Ba3Sr3Te2Se4 (C2)

Ba3Sr3Te2Se4 was built from Ba3SSe2 (Immm) by replacing 50% of the Ba by Sr in an ordered pattern, then replacing S by Te.

We optimised the atoms and lattice with plane-wave r2SCAN in our DFT code, keeping the symmetry. We then ran the hybrid HSE06 (our DFT code) and LDA+SOC (GPAW) on the result. For comparison we relaxed it with PBEsol (our DFT code).

Computing times, on virtual CPUs of a shared AMD EPYC server
Method | k-points | One run
r2SCAN (our DFT code) | 4×4×4 | 3.7 min on 1 CPU
PBEsol (our DFT code) | 4×4×4 | 2 min on 1 CPU
LDA+SOC (GPAW) | 4×4×4 | not given
LAK (VASP) | 4×4×4 | not given
HLE17 (VASP) | 4×4×4 | not given
HSE06 (our DFT code) | 2×2×2 | 84 s on 1 CPU
HSE12 (VASP) | 2×2×2 | not given
One run is the wall time to compute the 12-atom cell from scratch, at fixed geometry with those k-points, plus any analysis of its bands, orbitals and charges, which differs between methods.

Monoclinic, C2 (No. 5), with a = 8.138 Å, b = 14.030 Å, c = 8.135 Å, β = 110.4°
Te 4c (0.244, 0.4958, 0.245)
Se 4c (0.256, 0.1729, 0.246), 4c (0.244, 0.8309, 0.246)
Ba 2a (0, 0.0009, 0), 2b (0, 0.5002, 1/2), 2b (0, 0.1753, 1/2)
Sr 2b (0, 0.8246, 1/2), 2a (0, 0.3227, 0), 2a (0, 0.6769, 0)

Ba has 4 Se at 3.22 to 3.41 and 2 Te at 3.34 to 3.46 Å; Sr has 4 Se at 3.14 to 3.35 and 2 Te at 3.32 to 3.41 Å.

At 0 K, r2SCAN finds no imaginary vibration at the zone centre.

Band gap (eV): r2SCAN gives 2.25, HSE06 gives 2.63, PBEsol gives 1.68, LDA+SOC gives 1.47
Formation energy (eV/atom): r2SCAN gives −2.248, PBEsol gives −1.941
Volume per atom (Å³): r2SCAN gives 36.27, PBEsol gives 34.72
Mean static permittivity: r2SCAN gives 13.0, PBEsol gives 14.3
Bulk modulus (GPa): PBEsol gives 39
Harmonic-mean hole mass (m_e): r2SCAN gives 0.48, PBEsol gives 0.41
Long-wavelength refractive index: r2SCAN gives 2.23, PBEsol gives 2.40

In r2SCAN the gap is indirect; the valence edge is mainly Te p and Se p; the conduction edge is mainly Ba d and Sr d.